Triclinic Na6B2Se5S from first principles

This crystal was modelled from Na3BS3 (C2/c) by replacing 83.3% of the S by Se in an ordered pattern.

Method
VASP relaxed the cell in r2SCAN, with PBE PAW potentials (B, Na_pv, S, Se), a 520 eV cutoff, Gaussian smearing of 0.02 eV. That geometry also served for the hybrid HSE06@PBE (GPAW). A copy was also relaxed with PBEsol (VASP).

Computing times, on virtual CPUs of a shared Intel Xeon server
Method | k-points | One run
r2SCAN (VASP) | 4×4×3 | not given
r2SCAN (GPAW) | 4×4×3 | 15 min on 8 CPUs
PBEsol (VASP) | 4×4×3 | not given
r2SCAN+D3(BJ) (GPAW) | 4×4×3 | 14 min on 8 CPUs
HSE06@PBE (GPAW) | 3×3×2 | 3.4 min on 4 CPUs
One run is the wall time to compute the 14-atom cell from scratch, at fixed geometry with those k-points, plus any analysis of its bands, orbitals and charges, which differs between methods.

The formation energy's elemental references include the S8 molecule.

Properties
Band gap (eV): r2SCAN gives 2.52, HSE06@PBE gives 3.11, PBEsol gives 2.03
Formation energy (eV/atom): r2SCAN gives −1.001, PBEsol gives −0.797
Volume per atom (Å³): r2SCAN gives 22.96, PBEsol gives 22.80
Harmonic-mean electron mass (m_e): r2SCAN gives 1.454, PBEsol gives 1.304

In r2SCAN the gap is indirect; the valence edge is mainly Se p. Local-orbital LDA in the program CP2K has no result, as its relaxation didn't settle in 14 steps.

Stability
At 0 K, the machine-learned potential PET-OMat-S finds no imaginary vibration at the zone centre.

Structure
The crystal is triclinic, P1 (No. 1), with a = 6.875 Å, b = 6.992 Å, c = 8.618 Å, α = 90.5°, β = 113.3°, γ = 119.2°. Its sites are B (0.828, 0.748, 0.754), (0.171, 0.249, 0.250); Na (0.628, 0.814, 0.000), (0.684, 0.313, 0.511), (0.998, 0.500, 0.999), (0.969, 0.975, 0.486), (0.375, 0.190, 0.990), (0.315, 0.684, 0.502); Se (0.175, 0.969, 0.251), (0.452, 0.529, 0.248), (0.830, 0.033, 0.751), (0.883, 0.252, 0.251), (0.120, 0.751, 0.750); S (0.572, 0.492, 0.757).